Relaxed structures: Al4GeSiO10

In Al4GeSiO10, one O atom in 30 (site 4 of 6) was replaced by N or S. All runs used one cell of 48 atoms, in which the atoms and the lattice relaxed.

Al4GeSiO10 (Amm2), relaxed in HSE06:
{"group": "Amm2", "cell": {"a": 9.25, "b": 3.551, "c": 9.245}, "sites": [["Al", "4c", 0.192, 0, 0.863], ["Al", "4c", 0.3203, 0, 0.1362], ["Ge", "2a", 0, 0, 0.1835], ["O", "2a", 0, 0, 0.7534], ["O", "2b", 0.5, 0, 0.2608], ["O", "4c", 0.139, 0, 0.05], ["O", "4c", 0.1747, 0, 0.3108], ["O", "4c", 0.3432, 0, 0.6876], ["O", "4c", 0.3714, 0, 0.9456], ["Si", "2b", 0.5, 0, 0.8159]]}

Al4GeSiO10 (Amm2), relaxed in r2SCAN+D3(BJ):
{"group": "Amm2", "cell": {"a": 9.244, "b": 3.546, "c": 9.229}, "sites": [["Al", "4c", 0.1917, 0, 0.863], ["Al", "4c", 0.3203, 0, 0.136], ["Ge", "2a", 0, 0, 0.1836], ["O", "2a", 0, 0, 0.7541], ["O", "2b", 0.5, 0, 0.2607], ["O", "4c", 0.1387, 0, 0.05], ["O", "4c", 0.1754, 0, 0.3116], ["O", "4c", 0.3426, 0, 0.6867], ["O", "4c", 0.3714, 0, 0.9456], ["Si", "2b", 0.5, 0, 0.8159]]}

Al4GeSiO10 (Amm2), relaxed in HSE12:
{"group": "Amm2", "cell": {"a": 9.229, "b": 3.54, "c": 9.222}, "sites": [["Al", "4c", 0.192, 0, 0.8632], ["Al", "4c", 0.3203, 0, 0.1361], ["Ge", "2a", 0, 0, 0.1836], ["O", "2a", 0, 0, 0.7531], ["O", "2b", 0.5, 0, 0.2609], ["O", "4c", 0.1388, 0, 0.0501], ["O", "4c", 0.1746, 0, 0.3109], ["O", "4c", 0.3432, 0, 0.6876], ["O", "4c", 0.3714, 0, 0.9455], ["Si", "2b", 0.5, 0, 0.8158]]}

N substituting for O (site 4 of 6) in Al4GeSiO10 (Amm2), 1 in 30, spin-polarized, relaxed in HSE06:
48
Lattice="0.0123 5.3075 -4.648 -0.0123 5.3075 4.648 9.2971 0 -0.0245" pbc="T T T"
O 7.997 5.308 -4.191
O 1.253 5.308 -4.139
Al 6.293 5.308 -3.448
Al 2.947 5.308 -3.325
O 3.178 3.524 -2.893
O 6.103 3.557 -2.921
Ge 9.269 5.308 -2.937
O 3.178 7.092 -2.893
O 6.103 7.058 -2.921
O 0.018 3.534 -2.278
O 0.018 7.081 -2.278
O 4.629 5.308 -2.202
O 7.71 5.308 -1.752
Si 4.652 3.535 -1.714
O 1.655 5.308 -1.744
Si 4.652 7.08 -1.714
Al 1.796 3.525 -1.274
Al 7.512 3.536 -1.285
Al 1.796 7.09 -1.274
Al 7.512 7.079 -1.285
O 3.459 3.486 -0.517
O 5.853 3.537 -0.522
O 3.459 7.129 -0.517
O 5.853 7.078 -0.522
O 8.009 3.511 0.443
O 8.009 7.104 0.443
O 1.298 3.543 0.461
O 1.298 7.072 0.461
Al 6.328 3.527 1.245
Al 2.989 3.552 1.242
Al 2.989 7.063 1.242
Al 6.328 7.088 1.245
O 3.286 5.308 1.627
Ge 0.004 3.53 1.693
O 6.118 5.308 1.699
Ge 0.004 7.085 1.693
O 9.266 5.308 2.332
O 4.661 3.529 2.408
O 4.661 7.086 2.408
O 7.661 3.532 2.853
O 1.604 3.562 2.884
Si 4.671 5.308 2.862
O 1.604 7.053 2.884
O 7.661 7.083 2.853
Al 1.679 5.308 3.432
Al 7.517 5.308 3.352
N 3.431 5.308 4.138
O 5.863 5.308 4.081

N substituting for O (site 4 of 6) in Al4GeSiO10 (Amm2), 1 in 30, spin-polarized, relaxed in PBEsol:
48
Lattice="0.01 5.3463 -4.665 -0.01 5.3463 4.665 9.3184 0 -0.02" pbc="T T T"
O 1.261 5.346 -4.161
O 8.012 5.346 -4.204
Al 6.306 5.346 -3.445
Al 2.96 5.346 -3.343
O 3.186 3.552 -2.906
O 6.12 3.578 -2.927
Ge 9.292 5.346 -2.947
O 3.186 7.141 -2.906
O 6.12 7.115 -2.927
O 0.013 3.559 -2.269
O 0.013 7.133 -2.269
O 4.647 5.346 -2.215
O 1.659 5.346 -1.75
O 7.71 5.346 -1.76
Si 4.662 3.562 -1.717
Si 4.662 7.131 -1.717
Al 1.796 3.553 -1.283
Al 7.53 3.561 -1.295
Al 1.796 7.139 -1.283
Al 7.53 7.132 -1.295
O 3.463 3.518 -0.516
O 5.866 3.562 -0.519
O 5.866 7.131 -0.519
O 3.463 7.175 -0.516
O 8.023 3.54 0.444
O 8.023 7.153 0.444
O 1.302 3.565 0.461
O 1.302 7.127 0.461
Al 2.995 3.578 1.255
Al 6.34 3.556 1.255
Al 2.995 7.115 1.255
Al 6.34 7.137 1.255
O 3.282 5.346 1.639
Ge 0.002 3.556 1.697
O 6.131 5.346 1.71
Ge 0.002 7.137 1.697
O 4.669 3.556 2.417
O 9.295 5.346 2.359
O 4.669 7.137 2.417
O 1.624 3.584 2.892
O 7.674 3.561 2.867
Si 4.68 5.346 2.884
O 1.624 7.109 2.892
O 7.674 7.132 2.867
Al 1.697 5.346 3.43
Al 7.54 5.346 3.365
O 5.881 5.346 4.106
N 3.443 5.346 4.157

N substituting for O (site 4 of 6) in Al4GeSiO10 (Amm2), 1 in 30, spin-polarized, relaxed in r2SCAN:
48
Lattice="0.012 5.311 -4.6537 -0.012 5.311 4.6537 9.3143 0 -0.024" pbc="T T T"
O 8.011 5.311 -4.195
O 1.252 5.311 -4.143
Al 6.302 5.311 -3.454
Al 2.953 5.311 -3.334
O 3.178 3.527 -2.903
O 6.119 3.559 -2.929
Ge 9.285 5.311 -2.939
O 3.178 7.095 -2.903
O 6.119 7.063 -2.929
O 0.019 3.535 -2.276
O 0.019 7.087 -2.276
O 4.637 5.311 -2.205
Si 4.661 3.538 -1.713
O 1.662 5.311 -1.74
O 7.722 5.311 -1.747
Si 4.661 7.084 -1.713
Al 1.797 3.528 -1.276
Al 7.529 3.538 -1.285
Al 1.797 7.094 -1.276
Al 7.529 7.084 -1.285
O 3.464 3.486 -0.519
O 5.864 3.541 -0.523
O 3.464 7.136 -0.519
O 5.864 7.081 -0.523
O 8.025 3.513 0.445
O 8.025 7.109 0.445
O 1.299 3.546 0.461
O 1.299 7.076 0.461
Al 6.34 3.53 1.246
Al 2.995 3.554 1.242
Al 2.995 7.068 1.242
Al 6.34 7.092 1.246
O 3.293 5.311 1.62
Ge 0.004 3.533 1.693
O 6.131 5.311 1.697
Ge 0.004 7.089 1.693
O 9.284 5.311 2.34
O 4.669 3.53 2.411
O 4.669 7.092 2.411
O 7.669 3.535 2.862
O 1.615 3.565 2.891
Si 4.677 5.311 2.869
O 1.615 7.057 2.891
O 7.669 7.087 2.862
Al 1.682 5.311 3.439
Al 7.533 5.311 3.358
N 3.437 5.311 4.142
O 5.874 5.311 4.086

N substituting for O (site 4 of 6) in Al4GeSiO10 (Amm2), 1 in 30, spin-polarized, relaxed in r2SCAN+D3(BJ):
48
Lattice="0.0116 5.3011 -4.6396 -0.0116 5.3011 4.6396 9.2908 0 -0.0231" pbc="T T T"
O 7.992 5.301 -4.181
O 1.249 5.301 -4.132
Al 6.286 5.301 -3.442
Al 2.945 5.301 -3.324
O 3.169 3.521 -2.896
O 6.105 3.552 -2.922
Ge 9.262 5.301 -2.927
O 3.169 7.081 -2.896
O 6.105 7.05 -2.922
O 0.017 3.528 -2.267
O 0.017 7.074 -2.267
O 4.627 5.301 -2.198
Si 4.649 3.531 -1.709
O 1.657 5.301 -1.733
O 7.699 5.301 -1.74
Si 4.649 7.071 -1.709
Al 1.793 3.521 -1.273
Al 7.509 3.531 -1.282
Al 1.793 7.081 -1.273
Al 7.509 7.071 -1.282
O 3.456 3.481 -0.516
O 5.849 3.533 -0.52
O 3.456 7.122 -0.516
O 5.849 7.069 -0.52
O 8.005 3.506 0.443
O 8.005 7.096 0.443
O 1.294 3.539 0.459
O 1.294 7.063 0.459
Al 2.986 3.547 1.239
Al 6.324 3.524 1.242
Al 2.986 7.056 1.239
Al 6.324 7.078 1.242
O 3.279 5.301 1.616
Ge 0.004 3.526 1.69
O 6.116 5.301 1.689
Ge 0.004 7.076 1.69
O 9.262 5.301 2.334
O 4.657 3.524 2.404
O 4.657 7.078 2.404
O 7.65 3.529 2.856
O 1.614 3.558 2.884
Si 4.666 5.301 2.86
O 1.614 7.044 2.884
O 7.65 7.073 2.856
Al 7.516 5.301 3.348
Al 1.681 5.301 3.426
N 3.431 5.301 4.131
O 5.86 5.301 4.074

N substituting for O (site 4 of 6) in Al4GeSiO10 (Amm2), 1 in 30, spin-polarized, relaxed in HSE12:
48
Lattice="0.0125 5.2914 -4.6369 -0.0125 5.2914 4.6369 9.2763 0 -0.0249" pbc="T T T"
O 7.98 5.291 -4.181
O 1.249 5.291 -4.128
Al 6.279 5.291 -3.443
Al 2.939 5.291 -3.316
O 3.17 3.513 -2.886
O 6.089 3.547 -2.915
Ge 9.248 5.291 -2.929
O 6.089 7.036 -2.915
O 3.17 7.07 -2.886
O 0.019 3.523 -2.276
O 0.019 7.059 -2.276
O 4.617 5.291 -2.195
Si 4.641 3.525 -1.711
O 1.65 5.291 -1.739
O 7.696 5.291 -1.747
Si 4.641 7.058 -1.711
Al 1.792 3.514 -1.27
Al 7.496 3.525 -1.281
Al 1.792 7.068 -1.27
Al 7.496 7.058 -1.281
O 3.451 3.475 -0.516
O 5.84 3.527 -0.522
O 3.451 7.108 -0.516
O 5.84 7.056 -0.522
O 7.992 3.5 0.443
O 7.992 7.083 0.443
O 1.294 3.533 0.461
O 1.294 7.05 0.461
Al 2.983 3.541 1.238
Al 6.314 3.516 1.241
Al 2.983 7.042 1.238
Al 6.314 7.067 1.241
O 3.279 5.291 1.623
Ge 0.004 3.519 1.69
O 6.104 5.291 1.694
Ge 0.004 7.064 1.69
O 9.245 5.291 2.322
O 4.651 3.518 2.403
O 4.651 7.065 2.403
O 7.645 3.521 2.846
O 7.645 7.062 2.846
O 1.598 3.552 2.878
Si 4.661 5.291 2.853
O 1.598 7.031 2.878
Al 7.501 5.291 3.344
Al 1.674 5.291 3.426
N 3.424 5.291 4.128
O 5.85 5.291 4.069
